Ni6FeSb (Cmmm)

This crystal was derived from Ni3Sb (I4/mmm) by replacing 50% of the Sb by Bi in an ordered pattern, then replacing Bi by Fe.

Method
r2SCAN: meta-GGA DFT (our DFT code), gave the structure
HSE06: hybrid DFT (our DFT code), relaxed for itself
PBEsol: plane-wave DFT (our DFT code), relaxed for itself

Computing times, on virtual CPUs of a shared AMD EPYC server
Method | k-points | One run
r2SCAN (our DFT code) | 9×9×7 | 2.7 min on 2 CPUs
PBEsol (our DFT code) | 9×9×7 | 88 s on 1 CPU
r2SCAN (our DFT code, second run) | 9×9×7 | 55 s on 2 CPUs
HSE06 (our DFT code) | 7×7×6 | 1.7 min on 8 CPUs
PBEsol+DMFT (w2dynamics) | 8×8×6 | not given
One run is the wall time to compute the 8-atom cell from scratch, at fixed geometry with those k-points, plus any analysis of its bands, orbitals and charges, which differs between methods. DMFT's k-points and times are for primitive cells, which can have fewer atoms, and one run covers its bands and all the iterations of its loop.

r2SCAN tends to overstate a metal's moments. HSE06 tends to make a metal's bands too wide and its moments too large, so a GGA is often nearer to measurement. The density of states is a broadened average over interpolated bands, and can be 20% or more from the value at the Fermi level itself. Bulk Ni6FeSb was computed with parallel spins. At its relaxed geometry under PBEsol, the lower of two antiparallel starts ends within 15 meV per magnetic atom, so the true order is left open. That test may not hold for r2SCAN, which finds much larger moments.

Structure
data_Ni6FeSb
_symmetry_space_group_name_H-M 'Cmmm'
_symmetry_Int_Tables_number 65
_cell_length_a 5.119
_cell_length_b 7.113
_cell_length_c 5.166
_cell_angle_alpha 90
_cell_angle_beta 90
_cell_angle_gamma 90
loop_
_atom_site_label
_atom_site_fract_x
_atom_site_fract_y
_atom_site_fract_z
Ni1 0 0 0
Ni2 0 0.5 0.5
Ni3 0.25 0.25 0.2386
Fe1 0 0.5 0
Sb1 0 0 0.5

Properties
Property | r2SCAN | HSE06 | PBEsol
Formation energy (eV/atom) | −0.047 | n/a | −0.081
Spin moment per atom (μB) | 0.70 | 0.90 | 0.50
Volume per atom (Å³) | 11.76 | n/a | 11.52
Bulk modulus (GPa) | n/a | n/a | 205
Density of states at E_F (states/eV per atom) | 0.97 | 0.22 | 0.94

It has no band gap in r2SCAN, and the states at the Fermi level are mainly Ni d. It has none in HSE06 either. VdW-DF2 in the program VASP disagrees on the volume per atom, giving 13.11 Å³. Dynamical mean-field theory (PBEsol+DMFT in w2dynamics; U = 6.6 eV and J = 0.82 eV on Fe d; U = 8.5 eV and J = 0.93 eV on Ni d; a static U of 2 eV on Sb p) describes the paramagnet at 600 K. Such results depend on U and J, and some true Mott insulators stay metals. The paramagnet is a bad metal, in which d electrons of Fe scatter too strongly to form quasiparticles, so it has no mass enhancement. It has unscreened d moments of up to 2.6 μB.

Stability
At 0 K, r2SCAN finds no imaginary vibration at the zone centre.